Relaxed structures: SiO2

The amount of N in SiO2 was varied, by putting it in place of one O atom (site 2 of 3) in cells of 36 and 18 atoms. In each cell the atoms and the lattice relaxed.

N substituting for O (site 2 of 3) in SiO2 (C2/c), 4.17% N, spin-polarized, relaxed in PBEsol (VASP):
36
Lattice="6.9479 -2.4646 0.0315 1.4251 2.4384 6.8501 -0.0085 -9.8821 0.0485" pbc="T T T"
O 5.095 -8.173 0.478
O 5.132 -3.294 0.535
Si 1.464 -8.681 1.109
Si 1.45 -3.727 1.103
O 1.916 -7.145 1.338
O 6.787 -6.254 1.344
O 1.935 -2.199 1.341
O 6.811 -11.27 1.371
Si 5.551 -7.236 1.732
Si 5.58 -2.33 1.761
O 4.299 -6.286 2.142
O 2.271 -9.606 2.181
O 2.219 -4.671 2.181
O 4.338 -1.371 2.168
Si 2.7 -6.204 2.407
Si 2.735 -1.256 2.398
N 6.112 -8.286 2.959
O 6.033 -3.254 3.016
O 2.375 -6.638 3.935
O 2.376 -1.658 3.927
Si 5.631 -8.683 4.549
Si 5.651 -3.697 4.526
O 6.087 -5.245 4.74
O 4.05 -3.569 4.744
O 4.028 -8.558 4.785
O 6.041 -0.34 4.82
Si 2.792 -7.589 5.183
Si 2.804 -2.623 5.163
O 1.54 1.364 5.549
O 6.457 -7.708 5.567
O 1.55 -3.574 5.551
O 6.466 -2.801 5.615
Si 6.899 -6.164 5.808
Si 6.899 -1.256 5.853
O 3.248 -6.658 6.434
O 3.239 -1.71 6.431

N substituting for O (site 2 of 3) in SiO2 (C2/c), 8.33% N, spin-polarized, relaxed in PBEsol (VASP):
18
Lattice="-0.0116 -4.9481 0.0534 -6.9448 2.4576 -0.0484 -1.4199 2.5441 -6.8886" pbc="T T T"
O -3.258 1.758 -6.429
Si -6.913 1.26 -5.806
O -1.581 -1.253 -5.552
O -6.417 2.784 -5.59
Si -2.808 -2.234 -5.139
O -4.057 -1.275 -4.732
O -6.153 0.319 -4.717
Si -5.66 -1.207 -4.472
N -2.228 1.67 -3.966
O -5.982 -1.641 -2.943
Si -2.729 1.236 -2.394
O -4.333 1.362 -2.168
O -2.336 -0.313 -2.108
Si -5.569 2.329 -1.764
O -6.836 1.394 -1.378
O -1.913 -2.767 -1.294
Si -1.48 -1.217 -1.064
O -5.133 -1.721 -0.436
